Computed properties of Sr2Ag2SiGe (Pmm2)

This crystal was built from Sr2Cu2SiGe (Pmm2; itself made from SrCuGe by substitution) by replacing Cu by Ag.

We optimised the atoms and lattice with plane-wave PBEsol in VASP, keeping the symmetry. For comparison we relaxed it with the machine-learned potential PET-OMat-S.

Computing times, on virtual CPUs of a shared server
Method | k-points | One run
PBEsol (VASP) | 9×8×5 | 4.5 min on 1 CPU
PET-OMat-S | n/a | under 1 s on 1 CPU
One run is the wall time to compute the 6-atom cell from scratch, at fixed geometry with those k-points, plus any analysis of its bands, orbitals and charges, which differs between methods.

The cell's proportions changed by 33% as it relaxed. The density of states is a broadened average over interpolated bands, and can be 20% or more from the value at the Fermi level itself.

The crystal is orthorhombic (Pmm2). Its primitive cell in JSON:
{"lattice_angstrom": [[4.5773, 0.0, 0.0], [0.0, 3.8789, 0.0], [0.0, 0.0, 7.9345]], "species": ["Si", "Ag", "Ag", "Ge", "Sr", "Sr"], "fractional": [[0.0, 0.5, 0.6658], [0.0, 0.5, 0.9936], [0.5, 0.5, 0.5062], [0.5, 0.5, 0.1674], [0.5, 0.0, 0.8333], [0.0, 0.0, 0.3336]]}

Property | Method and value
Formation energy (eV/atom) | PBEsol gives −0.400, PET-OMat-S gives −0.382
Volume per atom (Å³) | PBEsol gives 23.48, PET-OMat-S gives 25.38
Bulk modulus (GPa) | PET-OMat-S gives 44
Density of states at E_F (states/eV per atom) | PBEsol gives 0.37

It has no band gap in PBEsol.

At 0 K, PET-OMat-S finds no imaginary vibration in a supercell of 24 atoms.